Relaxed structures: LaYAl2O6

Hydrostatic pressure was applied to LaYAl2O6. The atoms and the lattice relaxed at each pressure.

LaYAl2O6 (P4/mmm), at 1.5 GPa, relaxed in r2SCAN (VASP):
{"group": "P4/mmm", "cell": {"a": 3.725, "c": 7.449}, "sites": [["Al", "2g", 0, 0, 0.2553], ["La", "1c", 0.5, 0.5, 0], ["O", "1a", 0, 0, 0], ["O", "1b", 0, 0, 0.5], ["O", "4i", 0, 0.5, 0.2573], ["Y", "1d", 0.5, 0.5, 0.5]]}

LaYAl2O6 (P4/mmm), at 1.5 GPa, relaxed in PBEsol (VASP):
{"group": "P4/mmm", "cell": {"a": 3.717, "c": 7.429}, "sites": [["Al", "2g", 0, 0, 0.2546], ["La", "1c", 0.5, 0.5, 0], ["O", "1a", 0, 0, 0], ["O", "1b", 0, 0, 0.5], ["O", "4i", 0, 0.5, 0.2569], ["Y", "1d", 0.5, 0.5, 0.5]]}

LaYAl2O6 (P4/mmm), at 3 GPa, relaxed in r2SCAN (VASP):
{"group": "P4/mmm", "cell": {"a": 3.717, "c": 7.433}, "sites": [["Al", "2g", 0, 0, 0.2552], ["La", "1c", 0.5, 0.5, 0], ["O", "1a", 0, 0, 0], ["O", "1b", 0, 0, 0.5], ["O", "4i", 0, 0.5, 0.2573], ["Y", "1d", 0.5, 0.5, 0.5]]}

LaYAl2O6 (P4/mmm), at 3 GPa, relaxed in PBEsol (VASP):
{"group": "P4/mmm", "cell": {"a": 3.708, "c": 7.412}, "sites": [["Al", "2g", 0, 0, 0.2545], ["La", "1c", 0.5, 0.5, 0], ["O", "1a", 0, 0, 0], ["O", "1b", 0, 0, 0.5], ["O", "4i", 0, 0.5, 0.257], ["Y", "1d", 0.5, 0.5, 0.5]]}

LaYAl2O6 (P4/mmm), at 4.5 GPa, relaxed in r2SCAN (VASP):
{"group": "P4/mmm", "cell": {"a": 3.709, "c": 7.417}, "sites": [["Al", "2g", 0, 0, 0.2551], ["La", "1c", 0.5, 0.5, 0], ["O", "1a", 0, 0, 0], ["O", "1b", 0, 0, 0.5], ["O", "4i", 0, 0.5, 0.2573], ["Y", "1d", 0.5, 0.5, 0.5]]}

LaYAl2O6 (P4/mmm), at 4.5 GPa, relaxed in PBEsol (VASP):
{"group": "P4/mmm", "cell": {"a": 3.7, "c": 7.396}, "sites": [["Al", "2g", 0, 0, 0.2545], ["La", "1c", 0.5, 0.5, 0], ["O", "1a", 0, 0, 0], ["O", "1b", 0, 0, 0.5], ["O", "4i", 0, 0.5, 0.257], ["Y", "1d", 0.5, 0.5, 0.5]]}
